Relaxed structures from a DFT study of B on O's site in HfSiO4 (I41/amd)

They can include metastable forms and reference structures, such as a clean host or a free molecule. Learned potentials proposed many of the starting structures, and made any amorphous part.

A periodic cell (BHf42O167Si42, charge -2, atomic moments summing to 0.5 μB), relaxed in r2SCAN:
252
Lattice="-13.1625 0 5.9708 -6.5812 -13.1625 0 3.2906 3.2906 14.927" pbc="T T T"
O -4.502 -8.21 0.336
Si -3.291 -4.949 0.733
O -6.582 -10.165 1.181
B -0.006 0.241 1.459
O -9.839 -12.733 1.837
O -3.287 -6.161 1.817
O -3.311 -3.736 1.813
Si -6.576 -4.913 2.237
Hf -3.251 -1.667 2.222
Si -6.585 -11.323 2.325
O -5.361 -1.633 2.639
O -7.804 -8.175 2.674
O -5.36 -8.174 2.675
O -1.289 -1.808 2.685
O -11.945 -11.514 3.319
O -7.799 -4.916 3.307
O -5.363 -4.923 3.317
O -7.819 -11.211 3.422
O -5.351 -11.212 3.421
Hf -9.858 -11.501 3.748
Si -6.582 -8.173 3.747
Hf -9.87 -4.938 3.717
Hf -3.278 -4.922 3.733
Si -6.569 -1.638 3.722
O -9.911 -9.425 4.15
O -9.875 -7.001 4.15
O -9.843 -2.87 4.11
O -3.281 -0.416 4.14
O -3.29 -6.995 4.152
O -3.353 -2.869 4.15
O 0 -0.298 4.649
O -13.162 -9.459 4.811
O -13.157 -7.035 4.812
O -6.586 -6.952 4.819
O -6.577 -2.852 4.804
O -6.576 -0.423 4.804
O -6.581 -9.346 4.877
Hf -13.17 -11.525 5.223
Hf -6.586 -11.445 5.249
Si -9.882 -8.216 5.231
Hf -13.164 -4.989 5.21
Hf -6.578 -4.913 5.228
Si -9.844 -1.662 5.2
Si -3.299 -1.64 5.209
O -17.658 -11.502 5.631
O -15.238 -11.533 5.65
O -11.104 -11.513 5.645
O -11.085 -4.946 5.625
O -8.655 -4.933 5.63
O -2.088 -4.935 5.643
O -8.676 -11.507 5.664
O -4.518 -4.94 5.652
O -11.067 -1.722 6.25
O -15.233 -8.229 6.3
O -11.096 -8.224 6.311
O -8.666 -8.214 6.312
O -4.501 -8.207 6.315
O -8.637 -1.64 6.285
O -4.516 -1.634 6.297
O -2.098 -1.624 6.297
Hf -13.158 -1.804 6.551
Si -16.461 -11.518 6.728
Si -9.893 -11.516 6.728
Hf -13.167 -8.241 6.729
Hf -6.582 -8.205 6.728
Si -9.871 -4.944 6.71
Si -3.296 -4.936 6.724
Hf -6.578 -1.64 6.723
O -13.169 -10.307 7.135
O -13.164 -6.195 7.144
O -6.587 -6.141 7.14
O -13.166 -3.811 7.072
O -6.584 -3.712 7.137
O -6.584 0.428 7.133
O -0.008 0.422 7.068
O -6.59 -10.289 7.152
O -16.442 -10.291 7.796
O -9.887 -10.298 7.807
O -9.874 -6.16 7.79
O -3.293 -6.151 7.811
O -9.849 -3.735 7.791
O -3.294 -3.722 7.804
O -9.906 0.432 7.809
O -3.319 0.434 7.809
Si -13.172 -11.521 8.215
Hf -16.454 -8.222 8.219
Hf -9.877 -8.223 8.216
Hf -3.285 -8.224 8.224
Si -13.164 -4.961 8.218
Si -6.585 -4.928 8.218
Hf -9.906 -1.664 8.196
Hf -3.272 -1.646 8.197
Si -0.006 1.606 8.178
O -14.378 -8.233 8.624
O -11.946 -8.241 8.63
O -7.8 -8.219 8.627
O -5.364 -8.22 8.627
O -11.876 -1.806 8.647
O -1.238 -1.651 8.617
O -7.795 -1.639 8.616
O -5.359 -1.649 8.624
Si -13.164 -0.879 9.078
O -14.386 -11.516 9.292
O -11.952 -11.519 9.29
O -14.39 -4.945 9.278
O -11.936 -4.948 9.275
O -7.799 -4.94 9.296
O -5.366 -4.935 9.294
O -1.22 1.615 9.27
O 1.212 1.616 9.257
Hf -16.475 -11.497 9.718
Si -13.165 -8.218 9.712
Si -6.581 -8.231 9.704
Hf -9.886 -4.927 9.704
Hf -3.29 -4.945 9.717
Si -0.001 -1.663 9.66
Si -6.582 -1.647 9.696
Hf -3.295 1.64 9.701
O -16.42 -9.422 10.126
O -9.865 -9.446 10.12
O -9.865 -7.012 10.114
O -3.294 -7.023 10.133
O -9.813 -2.871 10.121
O -3.297 -2.873 10.12
O -9.886 -0.418 10.107
O -3.298 -0.431 10.117
O -13.164 -9.451 10.777
O -6.589 -9.459 10.765
O -13.163 -7.017 10.793
O -6.578 -7.018 10.787
O -6.579 -2.864 10.779
O 0.001 -0.451 10.758
O -6.578 -0.431 10.777
O -13.162 -2.894 10.915
Hf -13.163 -11.514 11.191
Si -16.447 -8.208 11.205
Si -9.864 -8.226 11.196
Si -3.291 -8.246 11.215
Hf -6.582 -4.941 11.196
Hf -13.164 -4.81 11.209
Si -3.295 -1.652 11.189
Si -9.868 -1.641 11.177
Hf -0.004 1.625 11.161
O -17.657 -11.509 11.633
O -15.227 -11.514 11.612
O -8.645 -4.951 11.616
O -11.075 -4.941 11.607
O -4.509 -4.947 11.612
O -2.078 -4.947 11.619
O -4.507 1.646 11.603
O -2.076 1.644 11.594
O 2.069 1.63 11.556
O -4.519 -8.262 12.273
O -15.236 -8.217 12.289
O -11.078 -8.228 12.277
O -8.647 -8.226 12.276
O -2.078 -1.652 12.267
O -11.067 -1.623 12.267
O -8.648 -1.635 12.262
O -4.509 -1.647 12.271
Hf -13.165 -1.719 12.512
Hf -13.158 -8.2 12.671
Hf -6.566 -8.238 12.692
Si -3.295 -4.964 12.699
Si -9.868 -4.942 12.686
Hf -0.001 -1.659 12.658
Hf -6.589 -1.646 12.68
Si -9.857 1.647 12.692
Si -3.289 1.646 12.679
O -13.151 -10.294 13.093
O -6.584 -10.316 13.079
O -13.161 -6.167 13.129
O -6.582 -6.156 13.104
O -6.581 -3.723 13.097
O -6.571 0.429 13.094
O -0.025 0.412 13.059
O -13.166 -3.721 13.192
O -16.443 -10.297 13.769
O -9.87 -10.301 13.758
O -9.868 -6.156 13.771
O -3.295 -6.168 13.778
O -9.872 -3.726 13.763
O -3.296 -3.719 13.755
O -9.847 0.431 13.771
O -3.289 0.427 13.753
Si -0.019 1.623 14.148
Hf -9.867 -8.227 14.181
Si -13.164 -4.965 14.21
Si -6.583 -4.937 14.18
Hf -9.894 -1.649 14.163
Hf -3.29 -1.643 14.171
Si -6.57 1.651 14.167
Hf -3.292 -8.303 14.282
O -14.377 -8.23 14.601
O -11.938 -8.228 14.597
O -7.799 -8.245 14.604
O -5.379 -8.213 14.586
O -11.928 -1.654 14.587
O -7.8 -1.656 14.581
O -1.218 -1.653 14.58
O -5.365 -1.648 14.586
O -7.788 1.647 15.24
O -5.355 1.645 15.249
O -1.227 1.648 15.233
O 1.201 1.563 15.203
O -14.382 -4.973 15.29
O -11.945 -4.971 15.287
O -7.801 -4.937 15.257
O -5.372 -4.92 15.264
Hf -9.87 1.639 15.646
Si -13.157 -8.231 15.672
Si -6.577 -8.231 15.683
Hf -9.874 -4.941 15.672
Hf -3.29 -4.898 15.656
Si -6.586 -1.652 15.66
Hf -3.277 1.653 15.671
O -16.455 -9.451 16.083
O -9.873 -9.44 16.085
O -9.869 -7.012 16.09
O -9.866 -2.877 16.072
O -3.288 -2.831 16.078
O -9.864 -0.439 16.083
O -3.286 -0.411 16.08
O -13.151 -9.453 16.743
O -6.595 -7.002 16.749
O -13.171 -2.875 16.732
O -6.579 -2.864 16.745
O -6.585 -0.432 16.732
O -13.16 -7.022 16.762
Hf -6.57 1.642 17.143
Si -9.871 -8.227 17.17
Hf -13.167 -4.944 17.175
Hf -6.578 -4.937 17.169
Si -9.869 -1.664 17.151
O -8.646 1.633 17.53
O -11.088 -4.946 17.587
O -8.656 -4.938 17.576
O -4.5 1.649 17.572
O -15.226 -8.261 18.243
O -11.091 -8.232 18.246
O -11.09 -1.692 18.224
O -8.65 -1.686 18.227
Si -9.871 1.619 18.59
Hf -13.177 -8.233 18.662
Si -9.869 -4.957 18.656
O -13.159 -6.158 19.077
O -13.166 -3.727 19.065
O -6.572 2.852 19.055
O -9.871 0.353 19.607
O -9.87 2.817 19.677
Si -13.162 -4.938 20.153
O -11.951 -1.665 20.544

A periodic cell (BHf42O167Si42, atomic moments summing to 0.5 μB), relaxed in r2SCAN:
252
Lattice="-13.1625 0 5.9708 -6.5812 -13.1625 0 3.2906 3.2906 14.927" pbc="T T T"
O -4.508 -8.242 0.34
Si -3.292 -4.946 0.741
O -6.594 -10.374 1.152
O -9.839 -12.742 1.844
O -3.289 -6.161 1.823
O -3.309 -3.73 1.82
Si -6.583 -4.95 2.234
Hf -3.314 -1.654 2.234
Si -6.501 -11.46 2.383
O -5.377 -1.647 2.649
O -7.794 -8.236 2.66
O -5.367 -8.243 2.671
O -1.296 -1.77 2.665
O -11.934 -11.52 3.319
O -7.801 -4.937 3.313
O -5.369 -4.935 3.316
O -7.786 -11.35 3.412
O -5.332 -11.197 3.506
Hf -9.87 -4.946 3.721
Hf -3.3 -4.929 3.728
Si -6.588 -1.644 3.729
Hf -9.844 -11.508 3.75
Si -6.587 -8.204 3.75
O -9.867 -7.011 4.145
O -9.854 -2.874 4.12
O -9.89 -9.436 4.154
O -3.294 -6.994 4.153
O -3.336 -2.867 4.151
O -3.284 -0.427 4.151
O -13.166 -9.46 4.807
O -13.167 -7.037 4.803
O -6.581 -6.969 4.807
O -6.586 -2.856 4.811
O -6.581 -0.43 4.81
O -0.071 -0.36 4.813
O -6.617 -9.364 4.891
Hf -13.156 -11.524 5.221
Si -9.877 -8.221 5.233
Hf -13.159 -4.995 5.205
Hf -6.581 -4.921 5.226
Si -9.868 -1.672 5.215
Si -3.298 -1.647 5.223
Hf -6.584 -11.438 5.282
O -17.637 -11.501 5.614
O -15.223 -11.518 5.642
O -11.095 -11.52 5.648
O -11.089 -4.953 5.626
O -8.657 -4.922 5.641
O -4.508 -4.933 5.641
O -2.071 -4.912 5.632
O -8.666 -11.503 5.674
O -15.239 -8.235 6.304
O -11.097 -8.225 6.309
O -8.669 -8.206 6.323
O -4.502 -8.213 6.317
O -11.07 -1.763 6.295
O -2.071 -1.663 6.291
O -8.649 -1.636 6.302
O -4.506 -1.635 6.311
Hf -13.238 -1.802 6.548
Si -16.443 -11.506 6.72
Si -9.888 -11.515 6.735
Hf -13.168 -8.253 6.719
Hf -6.586 -8.194 6.732
Si -9.878 -4.931 6.714
Si -3.287 -4.928 6.716
Hf -6.571 -1.639 6.713
O -13.161 -10.309 7.135
O -13.173 -6.197 7.128
O -6.583 -6.132 7.135
O -13.115 -3.787 7.125
O -6.579 -3.703 7.137
O -6.583 0.423 7.139
O -0.01 0.438 7.149
O -6.589 -10.279 7.164
B -12.707 0.04 7.606
O -16.448 -10.294 7.804
O -9.887 -10.299 7.815
O -9.877 -6.143 7.8
O -3.284 -6.143 7.799
O -9.888 -3.715 7.8
O -3.294 -3.714 7.797
O -9.857 0.44 7.799
O -3.3 0.428 7.81
Si -13.165 -11.521 8.217
Si -6.587 -11.511 8.225
Hf -16.451 -8.227 8.22
Hf -9.875 -8.223 8.217
Hf -3.284 -8.22 8.218
Si -13.161 -4.988 8.21
Si -6.58 -4.919 8.215
Hf -9.848 -1.624 8.179
Hf -3.292 -1.646 8.213
O -12.092 -1.186 8.486
O -14.377 -8.229 8.627
O -11.945 -8.23 8.631
O -7.797 -8.212 8.632
O -5.361 -8.211 8.631
O -7.81 -1.64 8.624
O -5.372 -1.645 8.624
O -1.219 -1.647 8.614
O -14.376 -11.509 9.299
O -11.948 -11.518 9.296
O -11.946 -4.969 9.288
O -14.379 -4.941 9.285
O -7.8 -4.919 9.289
O -5.364 -4.93 9.295
O -1.222 1.648 9.302
O 1.217 1.645 9.286
Hf -16.452 -11.481 9.742
Si -13.163 -8.221 9.709
Si -6.579 -8.22 9.708
Hf -9.873 -4.935 9.698
Hf -3.287 -4.938 9.703
Si -0.004 -1.65 9.695
Si -6.586 -1.643 9.704
Si -13.251 -1.538 9.673
Hf -3.298 1.646 9.713
O -16.407 -9.418 10.137
O -9.867 -9.44 10.125
O -9.866 -7.005 10.121
O -3.279 -7.012 10.119
O -3.293 -2.866 10.114
O -9.959 -2.824 10.072
O -9.898 -0.407 10.105
O -3.294 -0.434 10.121
O -13.066 -2.798 10.697
O -13.16 -9.433 10.792
O -6.58 -9.442 10.781
O -13.163 -6.998 10.783
O -6.58 -7.007 10.79
O -6.588 -2.862 10.779
O -6.587 -0.427 10.781
O -0.004 -0.436 10.775
Hf -13.16 -11.511 11.195
Si -16.445 -8.203 11.211
Si -9.864 -8.223 11.201
Si -3.286 -8.233 11.198
Hf -13.159 -4.913 11.175
Hf -6.575 -4.939 11.2
Si -3.296 -1.653 11.197
Si -9.897 -1.626 11.181
Hf -0.013 1.641 11.186
O -15.228 -11.512 11.618
O -4.503 -4.951 11.613
O -11.087 -4.926 11.599
O -8.658 -4.919 11.598
O -2.072 -4.95 11.607
O -4.512 1.641 11.609
O -2.084 1.639 11.61
O 2.06 1.632 11.571
O -17.663 -11.532 11.674
O -8.667 -1.656 12.247
O -15.23 -8.203 12.291
O -11.08 -8.22 12.28
O -8.647 -8.226 12.282
O -4.501 -8.236 12.275
O -4.514 -1.659 12.273
O -2.081 -1.661 12.276
O -11.097 -1.609 12.277
Hf -13.154 -8.213 12.692
Hf -6.565 -8.236 12.694
Si -3.286 -4.965 12.695
Si -9.872 -4.934 12.681
Hf -0.006 -1.659 12.68
Hf -13.164 -1.616 12.674
Hf -6.588 -1.649 12.682
Si -9.85 1.644 12.713
Si -3.298 1.637 12.691
O -13.156 -10.297 13.101
O -6.6 -10.313 13.086
O -6.575 -6.162 13.108
O -13.158 -6.134 13.088
O -13.163 -3.7 13.068
O -6.579 -3.728 13.098
O -6.583 0.426 13.097
O -0.028 0.415 13.083
O -16.432 -10.297 13.782
O -9.879 -10.306 13.767
O -9.865 -6.152 13.76
O -3.28 -6.186 13.773
O -9.876 -3.718 13.756
O -3.288 -3.747 13.774
O -9.837 0.426 13.787
O -3.3 0.416 13.765
Hf -3.249 -8.285 14.189
Hf -9.856 -8.232 14.184
Si -13.162 -4.915 14.163
Si -6.577 -4.942 14.183
Hf -3.294 -1.667 14.181
Hf -9.876 -1.65 14.176
Si -6.58 1.645 14.174
Si -0.046 1.632 14.159
O -5.326 -8.283 14.612
O -14.368 -8.222 14.595
O -11.935 -8.222 14.593
O -7.768 -8.239 14.6
O -7.8 -1.658 14.579
O -5.368 -1.658 14.587
O -1.216 -1.659 14.587
O -11.949 -1.648 14.588
O -14.377 -4.92 15.248
O -11.946 -4.923 15.244
O -1.248 1.644 15.249
O 1.169 1.609 15.229
O -7.796 -4.938 15.257
O -5.361 -4.948 15.263
O -7.792 1.645 15.255
O -5.366 1.639 15.257
Si -13.152 -8.228 15.673
Si -6.549 -8.242 15.684
Hf -3.291 -4.978 15.678
Hf -9.871 -4.944 15.662
Si -6.585 -1.658 15.664
Hf -9.869 1.641 15.663
Hf -3.303 1.636 15.672
O -16.449 -9.446 16.086
O -9.863 -9.448 16.083
O -9.861 -7.017 16.081
O -9.873 -2.874 16.07
O -3.29 -2.883 16.087
O -9.874 -0.442 16.089
O -3.295 -0.443 16.08
O -13.171 -2.867 16.747
O -6.58 -2.873 16.746
O -6.591 -0.438 16.739
O -13.152 -9.447 16.751
O -13.157 -7.012 16.751
O -6.568 -7.015 16.753
Si -9.856 -8.232 17.165
Hf -13.163 -4.941 17.159
Hf -6.579 -4.949 17.168
Si -9.876 -1.666 17.158
Hf -6.579 1.639 17.155
O -8.654 1.639 17.55
O -11.089 -4.951 17.567
O -8.656 -4.947 17.572
O -4.512 1.644 17.576
O -15.23 -8.248 18.247
O -11.078 -8.235 18.241
O -11.095 -1.688 18.233
O -8.656 -1.685 18.234
Si -9.874 -4.96 18.648
Si -9.883 1.622 18.601
Hf -13.149 -8.232 18.659
O -13.157 -6.157 19.067
O -13.167 -3.729 19.071
O -6.591 2.848 19.075
O -9.888 0.364 19.632
O -9.902 2.825 19.691
Si -13.166 -4.946 20.152
O -11.942 -1.649 20.562

A periodic cell (BHf42O167Si42, charge +2, atomic moments summing to 0.7 μB), relaxed in r2SCAN:
252
Lattice="-13.1625 0 5.9708 -6.5812 -13.1625 0 3.2906 3.2906 14.927" pbc="T T T"
O -4.514 -8.25 0.333
Si -3.288 -4.98 0.74
O -6.593 -10.466 1.116
O -9.25 -12.822 1.672
O -3.293 -6.18 1.829
O -3.295 -3.763 1.839
B -1.211 0.013 1.843
Si -6.58 -4.944 2.242
Hf -3.391 -1.771 2.229
Si -6.72 -11.514 2.356
O -5.376 -8.257 2.643
O -1.204 -1.277 2.618
O -7.794 -8.273 2.666
O -5.375 -1.637 2.653
O -11.891 -11.568 3.298
O -7.798 -4.929 3.319
O -5.359 -4.934 3.316
O -7.832 -11.199 3.521
Si -6.574 -8.221 3.749
Hf -9.869 -4.926 3.73
Si -6.602 -1.64 3.737
Hf -3.296 -4.977 3.751
Hf -9.88 -11.424 3.881
O -9.863 -6.989 4.147
O -3.297 -7.025 4.146
O -9.862 -2.856 4.137
O -3.249 -2.831 4.112
O -3.305 -0.397 4.085
O -9.921 -9.398 4.18
O -13.147 -9.464 4.809
O -13.166 -7.034 4.808
O -6.585 -6.985 4.802
O -6.578 -2.857 4.806
O -6.588 -0.422 4.809
O 0.021 -0.365 4.829
O -6.517 -9.395 4.875
Hf -13.186 -11.523 5.246
Hf -13.163 -4.99 5.201
Hf -6.586 -4.927 5.226
Si -9.838 -1.638 5.21
Si -3.283 -1.601 5.2
Hf -6.576 -11.452 5.303
Si -9.878 -8.176 5.254
O -17.705 -11.581 5.646
O -15.259 -11.517 5.635
O -11.101 -4.931 5.645
O -8.661 -4.923 5.64
O -4.501 -4.919 5.626
O -2.075 -4.924 5.624
O -11.102 -11.49 5.678
O -8.68 -11.512 5.725
O -15.24 -8.246 6.306
O -11.093 -8.196 6.327
O -8.653 -8.211 6.318
O -4.496 -8.212 6.319
O -11.067 -1.635 6.278
O -8.64 -1.642 6.305
O -4.501 -1.622 6.277
O -2.07 -1.592 6.282
Hf -13.101 -1.794 6.61
Si -16.476 -11.531 6.716
Hf -13.164 -8.246 6.728
Hf -6.571 -8.198 6.737
Si -9.878 -4.929 6.72
Si -3.288 -4.92 6.712
Hf -6.567 -1.645 6.72
Si -9.904 -11.503 6.787
O -13.178 -10.308 7.138
O -13.164 -6.174 7.123
O -6.577 -6.137 7.129
O -13.196 -3.748 7.15
O -6.574 -3.709 7.129
O -6.59 0.43 7.134
O -6.581 -10.285 7.168
O -0.002 0.444 7.161
O -16.481 -10.316 7.794
O -9.898 -10.282 7.844
O -9.871 -6.139 7.808
O -3.285 -6.137 7.786
O -9.887 -3.707 7.793
O -3.286 -3.7 7.784
O -9.884 0.417 7.795
O -3.327 0.435 7.84
Si -13.178 -11.521 8.224
Si -6.589 -11.507 8.245
Hf -16.45 -8.25 8.211
Hf -9.871 -8.21 8.239
Hf -3.277 -8.218 8.191
Si -13.168 -4.98 8.218
Si -6.577 -4.923 8.212
Hf -9.838 -1.647 8.212
Hf -3.291 -1.635 8.216
O -14.381 -8.237 8.63
O -11.947 -8.226 8.635
O -7.792 -8.219 8.634
O -5.355 -8.217 8.632
O -11.97 -1.599 8.559
O -7.79 -1.646 8.629
O -5.361 -1.644 8.619
O -1.215 -1.642 8.617
O -18.571 -11.556 9.286
O -14.401 -11.522 9.293
O -11.964 -11.512 9.306
O -14.39 -4.961 9.285
O -11.951 -4.944 9.291
O -7.795 -4.924 9.29
O -5.361 -4.928 9.291
O -1.227 1.652 9.315
O 1.213 1.651 9.316
Hf -16.473 -11.524 9.702
Hf -9.886 -11.507 9.739
Si -13.164 -8.228 9.712
Si -6.573 -8.224 9.708
Hf -9.866 -4.933 9.707
Hf -3.285 -4.92 9.687
Si -6.572 -1.644 9.709
Si 0.001 -1.644 9.702
Si -13.098 -1.549 9.714
O -16.465 -9.453 10.116
O -9.857 -9.432 10.145
O -9.856 -7.002 10.136
O -3.266 -6.993 10.086
O -9.887 -2.856 10.106
O -3.291 -2.852 10.111
O -9.89 -0.434 10.111
O -3.287 -0.423 10.132
O -13.223 -2.821 10.693
O -13.16 -9.44 10.794
O -6.578 -9.439 10.798
O -13.163 -7.004 10.785
O -6.578 -7.01 10.79
O -6.576 -2.861 10.788
O -6.577 -0.429 10.787
O 0.002 -0.43 10.783
Si -3.266 -8.215 11.142
Si -16.452 -8.239 11.2
Si -9.856 -8.217 11.221
Hf -13.16 -4.934 11.185
Hf -6.58 -4.932 11.198
Si -9.878 -1.647 11.197
Si -3.292 -1.644 11.202
Hf -6.592 1.646 11.201
Hf -0.003 1.638 11.207
O -17.671 -11.508 11.61
O -15.243 -11.526 11.606
O -11.087 -4.924 11.608
O -8.653 -4.929 11.608
O -4.503 -4.93 11.607
O -2.068 -4.917 11.598
O -4.509 1.648 11.622
O -2.071 1.662 11.629
O 2.077 1.669 11.625
O -4.479 -8.215 12.225
O -15.23 -8.232 12.272
O -11.073 -8.217 12.294
O -8.64 -8.225 12.315
O -11.106 -1.652 12.263
O -2.076 -1.655 12.283
O -8.663 -1.647 12.275
O -4.507 -1.648 12.284
Hf -13.15 -8.221 12.689
Hf -6.568 -8.236 12.667
Si -9.868 -4.935 12.689
Si -3.282 -4.9 12.674
Hf -0.007 -1.663 12.681
Hf -13.169 -1.622 12.701
Hf -6.582 -1.647 12.691
Si -9.871 1.644 12.69
Si -3.293 1.65 12.698
O -13.166 -10.3 13.104
O -6.526 -10.312 13.136
O -6.593 -6.168 13.107
O -13.159 -6.137 13.089
O -13.166 -3.703 13.068
O -6.571 -3.729 13.111
O -6.59 0.426 13.101
O -0.038 0.411 13.092
O -16.455 -10.302 13.766
O -9.872 -10.301 13.785
O -9.853 -6.153 13.773
O -3.264 -6.126 13.752
O -9.865 -3.721 13.771
O -3.292 -3.716 13.784
O -9.882 0.428 13.771
O -3.284 0.434 13.78
Hf -3.259 -8.148 14.049
Hf -9.857 -8.227 14.203
Si -13.158 -4.918 14.164
Si -6.574 -4.949 14.184
Hf -9.87 -1.647 14.181
Hf -3.295 -1.647 14.183
Si -6.593 1.643 14.176
Si 0.013 1.607 14.185
O -5.296 -8.141 14.515
O -14.361 -8.218 14.584
O -11.924 -8.223 14.594
O -7.798 -1.652 14.594
O -1.216 -1.66 14.6
O -11.947 -1.645 14.59
O -5.363 -1.644 14.599
O -7.735 -8.33 14.673
O -14.372 -4.916 15.247
O -11.941 -4.922 15.247
O -7.781 -4.957 15.277
O -5.356 -4.983 15.271
O 1.224 1.45 15.262
O -7.801 1.641 15.265
O -5.375 1.639 15.257
O -1.198 1.674 15.291
Si -6.451 -8.2 15.639
Si -13.145 -8.222 15.665
Hf -9.87 -4.935 15.668
Hf -3.284 -4.945 15.69
Si -6.583 -1.651 15.673
Hf -9.873 1.647 15.668
Hf -3.326 1.641 15.66
O -9.866 -9.454 16.096
O -16.431 -9.44 16.06
O -9.84 -7.017 16.089
O -9.871 -2.863 16.083
O -3.297 -2.882 16.099
O -9.87 -0.424 16.095
O -3.278 -0.435 16.089
O -13.145 -9.438 16.748
O -13.143 -7.008 16.748
O -6.571 -2.874 16.75
O -6.561 -7.092 16.803
O -13.161 -2.861 16.753
O -6.59 -0.435 16.755
Si -9.84 -8.233 17.169
Hf -13.158 -4.936 17.154
Hf -6.585 -4.928 17.172
Si -9.871 -1.649 17.163
Hf -6.584 1.645 17.158
O -11.085 -4.953 17.574
O -8.65 -4.945 17.579
O -4.508 1.643 17.568
O -8.649 1.691 17.587
O -15.22 -8.208 18.211
O -11.086 -1.656 18.249
O -8.655 -1.666 18.246
O -11.054 -8.218 18.254
Hf -13.129 -8.23 18.637
Si -9.87 -4.959 18.654
Si -9.864 1.676 18.657
O -13.173 -6.171 19.074
O -13.162 -3.734 19.072
O -6.552 2.868 19.06
O -9.836 0.417 19.702
O -9.869 2.871 19.797
Si -13.165 -4.952 20.151
O -11.941 -1.664 20.565
